Relaxed structures: HfNbO4

A uniaxial stress strained HfNbO4 along [110]. Positive strain is tensile. The atoms and the rest of the lattice relaxed, so that the only stress is the imposed one.

HfNbO4 (P-4m2), -1.2% uniaxial strain along [110], relaxed in PBE (VASP):
{"group": "C222", "cell": {"a": 5.0, "b": 5.084, "c": 5.158}, "sites": [["Hf", "2c", 0, 0.5, 0.5], ["Nb", "2a", 0, 0, 0], ["O", "4k", 0.25, 0.25, 0.1913], ["O", "4k", 0.25, 0.25, 0.6988]]}

HfNbO4 (P-4m2), -2.4% uniaxial strain along [110], relaxed in PBE (VASP):
{"group": "C222", "cell": {"a": 4.939, "b": 5.108, "c": 5.173}, "sites": [["Hf", "2c", 0, 0.5, 0.5], ["Nb", "2a", 0, 0, 0], ["O", "4k", 0.25, 0.25, 0.191], ["O", "4k", 0.25, 0.25, 0.6985]]}

HfNbO4 (P-4m2), -3.6% uniaxial strain along [110], relaxed in PBE (VASP):
{"group": "C222", "cell": {"a": 4.878, "b": 5.133, "c": 5.192}, "sites": [["Hf", "2c", 0, 0.5, 0.5], ["Nb", "2a", 0, 0, 0], ["O", "4k", 0.25, 0.25, 0.1901], ["O", "4k", 0.25, 0.25, 0.6977]]}

HfNbO4 (P-4m2), -3.6% uniaxial strain along [110], other dimensions held, relaxed in PBE (VASP):
{"group": "C222", "cell": {"a": 4.878, "b": 5.06, "c": 5.146}, "sites": [["Hf", "2c", 0, 0.5, 0.5], ["Nb", "2a", 0, 0, 0], ["O", "4k", 0.25, 0.25, 0.1955], ["O", "4k", 0.25, 0.25, 0.7031]]}
